Relaxed structures: H2TaNbO6

In H2TaNbO6, every O atom was replaced by S or Se. Each began in the structure of H2TaNbO6, and the atoms and the lattice relaxed within its symmetry.

H2TaNbO6 (R3), unstable to distortion according to a learned potential, relaxed in PBE+D3(BJ) (VASP):
{"group": "R3", "cell": {"a": 4.94, "c": 14.827}, "sites": [["H", "3a", 0, 0, 0.4237], ["H", "3a", 0, 0, 0.5765], ["Nb", "3a", 0, 0, 0.1414], ["O", "9b", 0.0115, 0.6511, 0.095], ["O", "9b", 0.0279, 0.3452, 0.2386], ["Ta", "3a", 0, 0, 0.8575]]}
